Relaxed structures: LaCu3O4

In LaCu3O4, every Cu atom was replaced by Zn or Ag. Each began in the structure of LaCu3O4, and the atoms and the lattice relaxed within its symmetry.

LaCu3O4 (Pm-3n), relaxed in r2SCAN+D3(BJ):
{"group": "Pm-3n", "cell": {"a": 5.719}, "sites": [["Cu", "6c", 0, 0.5, 0.25], ["La", "2a", 0, 0, 0], ["O", "8e", 0.25, 0.25, 0.25]]}

LaCu3O4 (Pm-3n), relaxed in HSE12s:
{"group": "Pm-3n", "cell": {"a": 5.738}, "sites": [["Cu", "6c", 0, 0.5, 0.25], ["La", "2a", 0, 0, 0], ["O", "8e", 0.25, 0.25, 0.25]]}

LaCu3O4 (Pm-3n), relaxed in HSE06:
{"group": "Pm-3n", "cell": {"a": 5.75}, "sites": [["Cu", "6c", 0, 0.5, 0.25], ["La", "2a", 0, 0, 0], ["O", "8e", 0.25, 0.25, 0.25]]}

LaZn3O4 (Pm-3n), unstable to distortion according to a learned potential, relaxed in PBEsol:
{"group": "Pm-3n", "cell": {"a": 5.831}, "sites": [["La", "2a", 0, 0, 0], ["O", "8e", 0.25, 0.25, 0.25], ["Zn", "6c", 0, 0.5, 0.25]]}

LaZn3O4 (Pm-3n), unstable to distortion according to a learned potential, relaxed in r2SCAN+D3(BJ):
{"group": "Pm-3n", "cell": {"a": 5.84}, "sites": [["La", "2a", 0, 0, 0], ["O", "8e", 0.25, 0.25, 0.25], ["Zn", "6c", 0, 0.5, 0.25]]}

LaZn3O4 (Pm-3n), unstable to distortion according to a learned potential, relaxed in HSE12s:
{"group": "Pm-3n", "cell": {"a": 5.853}, "sites": [["La", "2a", 0, 0, 0], ["O", "8e", 0.25, 0.25, 0.25], ["Zn", "6c", 0, 0.5, 0.25]]}

LaZn3O4 (Pm-3n), unstable to distortion according to a learned potential, relaxed in HSE06:
{"group": "Pm-3n", "cell": {"a": 5.871}, "sites": [["La", "2a", 0, 0, 0], ["O", "8e", 0.25, 0.25, 0.25], ["Zn", "6c", 0, 0.5, 0.25]]}

LaAg3O4 (Pm-3n), relaxed in PBEsol:
{"group": "Pm-3n", "cell": {"a": 6.067}, "sites": [["Ag", "6c", 0, 0.5, 0.25], ["La", "2a", 0, 0, 0], ["O", "8e", 0.25, 0.25, 0.25]]}

LaAg3O4 (Pm-3n), relaxed in r2SCAN+D3(BJ):
{"group": "Pm-3n", "cell": {"a": 6.091}, "sites": [["Ag", "6c", 0, 0.5, 0.25], ["La", "2a", 0, 0, 0], ["O", "8e", 0.25, 0.25, 0.25]]}

LaAg3O4 (Pm-3n), relaxed in HSE12s:
{"group": "Pm-3n", "cell": {"a": 6.099}, "sites": [["Ag", "6c", 0, 0.5, 0.25], ["La", "2a", 0, 0, 0], ["O", "8e", 0.25, 0.25, 0.25]]}

LaAg3O4 (Pm-3n), relaxed in HSE06:
{"group": "Pm-3n", "cell": {"a": 6.115}, "sites": [["Ag", "6c", 0, 0.5, 0.25], ["La", "2a", 0, 0, 0], ["O", "8e", 0.25, 0.25, 0.25]]}

LaAg3O4 (Pm-3n), held on the lattice of LaCu3O4, relaxed in r2SCAN:
{"group": "Pm-3n", "cell": {"a": 5.742}, "sites": [["Ag", "6c", 0, 0.5, 0.25], ["La", "2a", 0, 0, 0], ["O", "8e", 0.25, 0.25, 0.25]]}

LaAg3O4 (Pm-3n), held on the lattice of LaCu3O4, relaxed in PBEsol:
{"group": "Pm-3n", "cell": {"a": 5.704}, "sites": [["Ag", "6c", 0, 0.5, 0.25], ["La", "2a", 0, 0, 0], ["O", "8e", 0.25, 0.25, 0.25]]}

LaAg3O4 (Pm-3n), held on the lattice of LaCu3O4, relaxed in r2SCAN+D3(BJ):
{"group": "Pm-3n", "cell": {"a": 5.719}, "sites": [["Ag", "6c", 0, 0.5, 0.25], ["La", "2a", 0, 0, 0], ["O", "8e", 0.25, 0.25, 0.25]]}

LaAg3O4 (Pm-3n), held on the lattice of LaCu3O4, relaxed in HSE12s:
{"group": "Pm-3n", "cell": {"a": 5.738}, "sites": [["Ag", "6c", 0, 0.5, 0.25], ["La", "2a", 0, 0, 0], ["O", "8e", 0.25, 0.25, 0.25]]}

LaAg3O4 (Pm-3n), held on the lattice of LaCu3O4, relaxed in HSE06:
{"group": "Pm-3n", "cell": {"a": 5.75}, "sites": [["Ag", "6c", 0, 0.5, 0.25], ["La", "2a", 0, 0, 0], ["O", "8e", 0.25, 0.25, 0.25]]}
